Pb5S3Se2 (I4/mmm)

The starting structure is that of PbS (Fm-3m), with 2/5 of the S replaced by Se in one ordered arrangement.

Our DFT code relaxed the cell in HSE06, with our DFT code's soft PAW datasets, plane waves to 420 eV, Gaussian smearing of 0.02 eV. A copy was also relaxed with r2SCAN (our DFT code) and the machine-learned potential MACE-MPA-0.

Computing times, on virtual CPUs of a shared AMD EPYC server
Method | k-points | One run
HSE06 (our DFT code) | 6×6×6 | 46 s on 8 CPUs
r2SCAN (our DFT code) | 6×6×6 | 48 s on 1 CPU
r2SCAN+rVV10 (our DFT code) | 6×6×6 | 44 s on 1 CPU
r2SCAN-L (VASP) | 6×6×6 | not given
MACE-MPA-0 | n/a | under 1 s on 1 CPU
One run is the wall time to compute the 10-atom cell from scratch, at fixed geometry with those k-points, plus any analysis of its bands, orbitals and charges, which differs between methods.

Spin-orbit coupling is left out of the properties listed below, though the crystal holds Pb. The formation energy's elemental references include the S8 molecule.

data_Pb5S3Se2
_symmetry_space_group_name_H-M 'I4/mmm'
_symmetry_Int_Tables_number 139
_cell_length_a 4.283
_cell_length_b 4.283
_cell_length_c 30.232
_cell_angle_alpha 90
_cell_angle_beta 90
_cell_angle_gamma 90
loop_
_atom_site_label
_atom_site_fract_x
_atom_site_fract_y
_atom_site_fract_z
S1 0 0 0.0985
S2 0 0 0.5
Se1 0 0 0.3006
Pb1 0 0 0
Pb2 0 0 0.4022
Pb3 0 0 0.1974

Band gap (eV): HSE06 gives 0.77, r2SCAN gives 0.63
Formation energy (eV/atom): HSE06 gives −0.578, r2SCAN gives −0.681, MACE-MPA-0 gives −0.551
Volume per atom (Å³): HSE06 gives 27.72, r2SCAN gives 27.81, MACE-MPA-0 gives 28.48
Harmonic-mean electron mass (m_e): r2SCAN gives 0.166

In HSE06 the gap is direct. PBEsol in our DFT code disagrees on the band gap, giving 0.14 eV. Local-orbital rev-vdW-DF2 in the program CP2K disagrees on the band gap, giving 0.26 eV.

The polar vibrations of monochalcogenides of Ge, Sn or Pb are sensitive to the pseudopotential, the basis and, with a narrow gap or none, the k-mesh. Under one functional, two programs can differ on them by tens of cm⁻¹, and even on whether the cell is stable, so a difference between methods needn't come from the functional. At 0 K, PBEsol in our DFT code finds no imaginary vibration at the zone centre, though MACE-MPA-0 finds it unstable, with imaginary vibration at the zone centre (down to 39i cm⁻¹).